Computed properties of VGaO3 (R-3)

This crystal was modelled from VAlO3 (R-3) by replacing Al by Ga.

How was it computed?
PBEsol: plane-wave DFT (Quantum ESPRESSO), gave the structure
SevenNet-0: machine-learned potential, relaxed for itself

Computing times, on virtual CPUs of a shared server
Method | k-points | One run
PBEsol (Quantum ESPRESSO) | 7×7×7 | 2.4 min on 8 CPUs
SevenNet-0 | n/a | under 1 s on 1 CPU
One run is the wall time to compute the 10-atom cell from scratch, at fixed geometry with those k-points, plus any analysis of its bands, orbitals and charges, which differs between methods.

The density of states is a broadened average over interpolated bands, and can be 20% or more from the value at the Fermi level itself. The orbitals' densities at the program's own Fermi level add up to more than the PBEsol density of states. Two such values in three are over 10% too low, and some by half. PBEsol often misses the gap of magnetic compounds like this one. Bulk VGaO3 was computed with parallel spins. At its relaxed geometry under PBEsol, one antiparallel start ends about 70 meV per magnetic atom higher, and no other order was tried.

Where are the atoms?
The crystal is trigonal (R-3). Its primitive cell in POSCAR format:
VGaO3
1.0
2.4826 1.4333 4.5986
-2.4826 1.4333 4.5986
0 -2.8666 4.5986
O Ga V
6 2 2
Direct
0.5577 0.2504 0.9448
0.0552 0.4423 0.7496
0.7496 0.0552 0.4423
0.2504 0.9448 0.5577
0.9448 0.5577 0.2504
0.4423 0.7496 0.0552
0.3553 0.3553 0.3553
0.6447 0.6447 0.6447
0.1527 0.1527 0.1527
0.8473 0.8473 0.8473

What does the calculation predict?
Formation energy (eV/atom): PBEsol gives −2.085
Spin moment per atom (μB): PBEsol gives 0.40
Volume per atom (Å³): PBEsol gives 9.82, SevenNet-0 gives 10.40
Bulk modulus (GPa): SevenNet-0 gives 193
Density of states within 0.4 eV of E_F (states/eV per atom): PBEsol gives 0.42

It has no band gap in PBEsol, and the states at the Fermi level are mainly V d.

What is known of its stability?
At 0 K, SevenNet-0 finds no imaginary vibration in a supercell of 80 atoms.